Relaxed structures: MnCo4Al5

Films of MnCo4Al5 were cut with (110) or (101) faces. Each has the bulk's composition, and bare surfaces. Indices refer to the conventional cell of the ordered crystal (P4/mmm). On the cubic axes of the simpler crystal in which Mn and Co aren't told apart, (110) is of the type {110} and (101) is of the type {510}. The in-plane lattice was held at the bulk's, and all atoms relaxed.

MnCo4Al5 (P4/mmm), spin-polarized, relaxed in r2SCAN (doubtful):
{"group": "P4/mmm", "cell": {"a": 2.85, "c": 14.442}, "sites": [["Al", "1d", 0.5, 0.5, 0.5], ["Al", "2h", 0.5, 0.5, 0.1136], ["Al", "2h", 0.5, 0.5, 0.3056], ["Co", "2g", 0, 0, 0.2082], ["Co", "2g", 0, 0, 0.403], ["Mn", "1a", 0, 0, 0]]}

The (110) surface of MnCo4Al5 (P4/mmm), 8.0 Å film, spin-polarized, relaxed in r2SCAN:
40
Lattice="14.4405 0 0 0 4.0302 0 0 0 18.9799" pbc="T T F"
Al 1.668 0 6.428
Al 12.772 0 6.428
Mn 0 2.015 6.355
Al 4.431 0 6.454
Al 7.22 0 6.459
Al 10.009 0 6.454
Co 2.983 2.015 6.477
Co 5.814 2.015 6.494
Co 8.627 2.015 6.494
Co 11.457 2.015 6.477
Mn 0 0 8.504
Co 2.992 0 8.514
Co 5.814 0 8.523
Co 8.627 0 8.523
Co 11.449 0 8.514
Al 1.641 2.015 8.455
Al 4.422 2.015 8.459
Al 7.22 2.015 8.458
Al 10.019 2.015 8.459
Al 12.8 2.015 8.455
Al 1.641 0 10.525
Al 4.422 0 10.521
Al 7.22 0 10.522
Al 10.019 0 10.521
Al 12.8 0 10.525
Mn 0 2.015 10.476
Co 2.992 2.015 10.466
Co 5.814 2.015 10.457
Co 8.627 2.015 10.457
Co 11.449 2.015 10.466
Co 2.983 0 12.503
Co 5.814 0 12.486
Co 8.627 0 12.486
Co 11.457 0 12.503
Al 4.431 2.015 12.526
Al 7.22 2.015 12.521
Al 10.009 2.015 12.526
Mn 0 0 12.625
Al 1.668 2.015 12.552
Al 12.772 2.015 12.552

The (101) surface of MnCo4Al5 (P4/mmm), 11.1 Å film, spin-polarized, relaxed in r2SCAN (doubtful):
40
Lattice="14.719 0 0 0 2.8498 0 0 0 23.5266" pbc="T T F"
Al 1.29 1.425 6.439
Co 8.754 0 6.458
Co 11.264 0 6.936
Mn 13.958 0 7.12
Al 4.14 1.425 7.173
Al 6.987 1.425 7.512
Co 2.445 0 8.026
Al 9.624 1.425 8.227
Co 5.283 0 8.659
Al 12.317 1.425 8.664
Al 0.711 1.425 9.111
Co 7.981 0 9.326
Al 3.546 1.425 9.774
Co 10.735 0 9.88
Mn 13.617 0 10.392
Al 6.318 1.425 10.368
Co 1.834 0 10.809
Al 9.062 1.425 10.999
Co 4.64 0 11.441
Al 11.758 1.425 11.518
Al 0.264 1.425 12.009
Co 7.382 0 12.086
Al 2.961 1.425 12.528
Co 10.188 0 12.717
Mn 13.124 0 13.135
Al 5.704 1.425 13.159
Co 1.287 0 13.647
Al 8.476 1.425 13.752
Co 4.042 0 14.201
Al 11.311 1.425 14.416
Co 6.739 0 14.868
Al 14.424 1.425 14.863
Al 2.398 1.425 15.3
Co 9.577 0 15.501
Al 5.035 1.425 16.014
Mn 12.783 0 16.406
Al 7.882 1.425 16.353
Co 0.758 0 16.59
Co 3.268 0 17.069
Al 10.732 1.425 17.088

The (101) surface of MnCo4Al5 (P4/mmm), 11.1 Å film, spin-polarized, relaxed in PBEsol:
40
Lattice="14.7258 0 0 0 2.819 0 0 0 23.5266" pbc="T T F"
Co 8.818 0 6.537
Al 1.131 1.409 6.533
Co 11.294 0 7.044
Al 4.092 1.409 7.117
Mn 14.042 0 7.529
Al 7.017 1.409 7.473
Co 2.412 0 8.04
Al 9.667 1.409 8.241
Co 5.279 0 8.609
Al 12.3 1.409 8.737
Al 0.714 1.409 9.227
Co 7.968 0 9.301
Al 3.545 1.409 9.769
Co 10.715 0 9.929
Mn 13.63 0 10.336
Al 6.311 1.409 10.356
Co 1.862 0 10.857
Al 9.048 1.409 10.992
Co 4.649 0 11.443
Al 11.843 1.409 11.534
Al 0.184 1.409 11.993
Co 7.379 0 12.083
Al 2.98 1.409 12.534
Co 10.166 0 12.67
Mn 13.123 0 13.19
Al 5.716 1.409 13.17
Co 1.313 0 13.598
Al 8.483 1.409 13.758
Co 4.059 0 14.225
Al 11.313 1.409 14.299
Al 14.453 1.409 14.79
Co 6.748 0 14.917
Al 2.361 1.409 15.286
Co 9.615 0 15.486
Mn 12.712 0 15.998
Al 5.011 1.409 16.054
Al 7.936 1.409 16.41
Co 0.734 0 16.483
Co 3.21 0 16.99
Al 10.897 1.409 16.993
